Relaxed structures: Ni2Cu7

Films of Ni2Cu7 with (10-10) faces were cut to different thicknesses. Each has the bulk's composition, and bare surfaces. Indices refer to the conventional cell of the ordered crystal (P-31m). On the cubic axes of the simpler crystal in which Ni and Cu aren't told apart, (10-10) is of the type {110}. The in-plane lattice was held at the bulk's, and all atoms relaxed.

The (10-10) surface of Ni2Cu7 (P-31m), 3.7 Å film, spin-polarized, relaxed in r2SCAN:
9
Lattice="4.3408 0 0 0 6.1511 0 0 0 15.5061" pbc="T T F"
Cu 1.431 2.041 6.546
Cu 2.91 4.11 6.546
Ni 0 0 6.632
Cu 2.17 0 7.753
Cu 3.596 2.059 7.753
Cu 0.745 4.092 7.753
Ni 0 0 8.874
Cu 1.431 2.041 8.96
Cu 2.91 4.11 8.96

The (10-10) surface of Ni2Cu7 (P-31m), 3.7 Å film, spin-polarized, relaxed in PBEsol:
9
Lattice="4.3268 0 0 0 6.1313 0 0 0 15.5061" pbc="T T F"
Cu 1.425 2.035 6.549
Cu 2.902 4.096 6.549
Ni 0 0 6.633
Cu 2.163 0 7.753
Cu 3.584 2.051 7.753
Cu 0.743 4.081 7.753
Ni 0 0 8.873
Cu 1.425 2.035 8.957
Cu 2.902 4.096 8.957

The (10-10) surface of Ni2Cu7 (P-31m), 3.7 Å film, spin-polarized, relaxed in r2SCAN+rVV10:
9
Lattice="4.3232 0 0 0 6.1268 0 0 0 15.5061" pbc="T T F"
Cu 1.426 2.033 6.545
Cu 2.897 4.094 6.545
Ni 0 0 6.631
Cu 2.162 0 7.753
Cu 3.582 2.052 7.753
Cu 0.741 4.075 7.753
Ni 0 0 8.875
Cu 1.426 2.033 8.961
Cu 2.897 4.094 8.961

The (10-10) surface of Ni2Cu7 (P-31m), 7.5 Å film, relaxed in r2SCAN:
18
Lattice="4.3408 0 0 0 6.1511 0 0 0 19.2532" pbc="T T F"
Cu 1.44 2.033 6.554
Cu 2.901 4.118 6.554
Ni 0 0 6.653
Cu 2.17 0 7.741
Cu 3.607 2.052 7.699
Cu 0.734 4.099 7.699
Ni 0 0 8.998
Cu 1.434 2.038 9.017
Cu 2.907 4.114 9.017
Cu 3.604 2.038 10.236
Cu 0.737 4.114 10.236
Ni 2.17 0 10.255
Cu 0 0 11.512
Cu 1.437 2.052 11.555
Cu 2.904 4.099 11.555
Ni 2.17 0 12.6
Cu 3.61 2.033 12.699
Cu 0.731 4.118 12.699

The (10-10) surface of Ni2Cu7 (P-31m), 7.5 Å film, relaxed in PBEsol:
18
Lattice="4.3268 0 0 0 6.1313 0 0 0 19.2532" pbc="T T F"
Cu 1.436 2.027 6.559
Cu 2.891 4.105 6.559
Ni 0 0 6.656
Cu 2.163 0 7.746
Cu 3.597 2.045 7.706
Cu 0.73 4.086 7.706
Ni 0 0 9.003
Cu 1.43 2.032 9.018
Cu 2.897 4.099 9.018
Cu 3.594 2.032 10.235
Cu 0.733 4.099 10.235
Ni 2.163 0 10.25
Cu 0 0 11.507
Cu 1.433 2.045 11.548
Cu 2.893 4.086 11.548
Ni 2.163 0 12.597
Cu 3.599 2.027 12.694
Cu 0.727 4.105 12.694

The (10-10) surface of Ni2Cu7 (P-31m), 7.5 Å film, relaxed in r2SCAN+rVV10:
18
Lattice="4.3232 0 0 0 6.1268 0 0 0 19.2532" pbc="T T F"
Cu 1.434 2.025 6.557
Cu 2.889 4.102 6.557
Ni 0 0 6.655
Cu 2.162 0 7.747
Cu 3.593 2.044 7.706
Cu 0.73 4.082 7.706
Ni 0 0 9.001
Cu 1.428 2.03 9.018
Cu 2.895 4.097 9.018
Cu 3.59 2.03 10.236
Cu 0.733 4.097 10.236
Ni 2.162 0 10.252
Cu 0 0 11.506
Cu 1.431 2.044 11.547
Cu 2.892 4.082 11.547
Ni 2.162 0 12.598
Cu 3.596 2.025 12.697
Cu 0.727 4.102 12.697

The (10-10) surface of Ni2Cu7 (P-31m), 11.2 Å film, relaxed in r2SCAN:
27
Lattice="4.3408 0 0 0 6.1511 0 0 0 23.0003" pbc="T T F"
Cu 1.442 2.032 6.532
Cu 2.899 4.119 6.532
Ni 0 0 6.656
Cu 2.17 0 7.734
Cu 3.609 2.054 7.685
Cu 0.732 4.097 7.685
Ni 0 0 9.012
Cu 1.438 2.037 8.996
Cu 2.902 4.114 8.996
Cu 3.61 2.041 10.235
Cu 0.731 4.11 10.235
Ni 2.17 0 10.257
Cu 0 0 11.5
Cu 1.446 2.04 11.5
Cu 2.895 4.111 11.5
Ni 2.17 0 12.743
Cu 3.61 2.041 12.765
Cu 0.731 4.11 12.765
Ni 0 0 13.989
Cu 1.438 2.037 14.005
Cu 2.902 4.114 14.005
Cu 2.17 0 15.266
Cu 3.609 2.054 15.316
Cu 0.732 4.097 15.316
Ni 0 0 16.345
Cu 1.442 2.032 16.469
Cu 2.899 4.119 16.469

The (10-10) surface of Ni2Cu7 (P-31m), 11.2 Å film, relaxed in PBEsol:
27
Lattice="4.3268 0 0 0 6.1313 0 0 0 23.0003" pbc="T T F"
Cu 1.438 2.026 6.545
Cu 2.889 4.105 6.545
Ni 0 0 6.664
Cu 2.163 0 7.745
Cu 3.598 2.047 7.699
Cu 0.729 4.085 7.699
Ni 0 0 9.02
Cu 1.435 2.031 9.004
Cu 2.892 4.1 9.004
Cu 3.599 2.035 10.239
Cu 0.728 4.096 10.239
Ni 2.163 0 10.259
Cu 0 0 11.5
Cu 1.442 2.034 11.5
Cu 2.885 4.098 11.5
Ni 2.163 0 12.741
Cu 3.599 2.035 12.761
Cu 0.728 4.096 12.761
Ni 0 0 13.98
Cu 1.435 2.031 13.997
Cu 2.892 4.1 13.997
Cu 2.163 0 15.255
Cu 3.598 2.047 15.301
Cu 0.729 4.085 15.301
Ni 0 0 16.337
Cu 1.438 2.026 16.455
Cu 2.889 4.105 16.455

The (10-10) surface of Ni2Cu7 (P-31m), 11.2 Å film, relaxed in r2SCAN+rVV10:
27
Lattice="4.3232 0 0 0 6.1268 0 0 0 23.0003" pbc="T T F"
Cu 1.437 2.024 6.542
Cu 2.887 4.103 6.542
Ni 0 0 6.664
Cu 2.162 0 7.748
Cu 3.594 2.046 7.7
Cu 0.729 4.081 7.7
Ni 0 0 9.02
Cu 1.433 2.03 9.004
Cu 2.89 4.097 9.004
Cu 3.596 2.033 10.24
Cu 0.728 4.093 10.24
Ni 2.162 0 10.261
Cu 0 0 11.5
Cu 1.44 2.033 11.5
Cu 2.883 4.094 11.5
Ni 2.162 0 12.739
Cu 3.596 2.033 12.76
Cu 0.728 4.093 12.76
Ni 0 0 13.98
Cu 1.433 2.03 13.996
Cu 2.89 4.097 13.996
Cu 2.162 0 15.252
Cu 3.594 2.046 15.3
Cu 0.729 4.081 15.3
Ni 0 0 16.336
Cu 1.437 2.024 16.458
Cu 2.887 4.103 16.458

The (10-10) surface of Ni2Cu7 (P-31m), 15.0 Å film, relaxed in r2SCAN:
36
Lattice="4.3408 0 0 0 6.1511 0 0 0 26.7475" pbc="T T F"
Cu 1.442 2.031 6.538
Cu 2.899 4.12 6.538
Ni 0 0 6.659
Cu 2.17 0 7.738
Cu 3.609 2.053 7.688
Cu 0.732 4.098 7.688
Ni 0 0 9.015
Cu 1.438 2.037 8.996
Cu 2.903 4.114 8.996
Cu 3.61 2.04 10.234
Cu 0.731 4.111 10.234
Ni 2.17 0 10.263
Cu 0 0 11.501
Cu 1.447 2.04 11.492
Cu 2.894 4.111 11.492
Ni 2.17 0 12.753
Cu 3.613 2.04 12.752
Cu 0.728 4.111 12.752
Ni 0 0 13.994
Cu 1.442 2.04 13.996
Cu 2.898 4.111 13.996
Cu 2.17 0 15.247
Cu 3.618 2.04 15.255
Cu 0.723 4.111 15.255
Ni 0 0 16.484
Cu 1.44 2.04 16.513
Cu 2.901 4.111 16.513
Ni 2.17 0 17.732
Cu 3.608 2.037 17.751
Cu 0.732 4.114 17.751
Cu 0 0 19.009
Cu 1.439 2.053 19.06
Cu 2.902 4.098 19.06
Ni 2.17 0 20.089
Cu 3.612 2.031 20.209
Cu 0.728 4.12 20.209

The (10-10) surface of Ni2Cu7 (P-31m), 15.0 Å film, relaxed in PBEsol:
36
Lattice="4.3268 0 0 0 6.1313 0 0 0 26.7475" pbc="T T F"
Cu 1.438 2.025 6.558
Cu 2.889 4.106 6.558
Ni 0 0 6.674
Cu 3.599 2.046 7.708
Cu 0.728 4.085 7.708
Cu 2.163 0 7.756
Ni 0 0 9.029
Cu 1.434 2.031 9.011
Cu 2.893 4.1 9.011
Cu 3.599 2.034 10.244
Cu 0.728 4.097 10.244
Ni 2.163 0 10.272
Cu 0 0 11.507
Cu 1.443 2.034 11.499
Cu 2.884 4.097 11.499
Ni 2.163 0 12.755
Cu 3.601 2.034 12.753
Cu 0.726 4.098 12.753
Ni 0 0 13.992
Cu 1.438 2.034 13.994
Cu 2.889 4.098 13.994
Cu 2.163 0 15.241
Cu 3.606 2.034 15.249
Cu 0.721 4.097 15.249
Ni 0 0 16.476
Cu 1.436 2.034 16.503
Cu 2.891 4.097 16.503
Ni 2.163 0 17.719
Cu 3.598 2.031 17.737
Cu 0.729 4.1 17.737
Cu 0 0 18.991
Cu 1.435 2.046 19.039
Cu 2.892 4.085 19.039
Ni 2.163 0 20.074
Cu 3.602 2.025 20.189
Cu 0.725 4.106 20.189

The (10-10) surface of Ni2Cu7 (P-31m), 15.0 Å film, relaxed in r2SCAN+rVV10:
36
Lattice="4.3232 0 0 0 6.1268 0 0 0 26.7475" pbc="T T F"
Cu 1.437 2.023 6.557
Cu 2.886 4.104 6.557
Ni 0 0 6.675
Cu 3.595 2.045 7.71
Cu 0.728 4.082 7.71
Cu 2.162 0 7.759
Ni 0 0 9.031
Cu 1.433 2.03 9.012
Cu 2.891 4.097 9.012
Cu 3.596 2.033 10.246
Cu 0.727 4.094 10.246
Ni 2.162 0 10.274
Cu 0 0 11.508
Cu 1.441 2.033 11.5
Cu 2.882 4.094 11.5
Ni 2.162 0 12.756
Cu 3.598 2.032 12.754
Cu 0.725 4.095 12.754
Ni 0 0 13.992
Cu 1.437 2.032 13.994
Cu 2.887 4.095 13.994
Cu 2.162 0 15.24
Cu 3.603 2.033 15.248
Cu 0.72 4.094 15.248
Ni 0 0 16.473
Cu 1.434 2.033 16.501
Cu 2.889 4.094 16.501
Ni 2.162 0 17.717
Cu 3.594 2.03 17.735
Cu 0.729 4.097 17.735
Cu 0 0 18.988
Cu 1.433 2.045 19.037
Cu 2.89 4.082 19.037
Ni 2.162 0 20.072
Cu 3.598 2.023 20.191
Cu 0.725 4.104 20.191
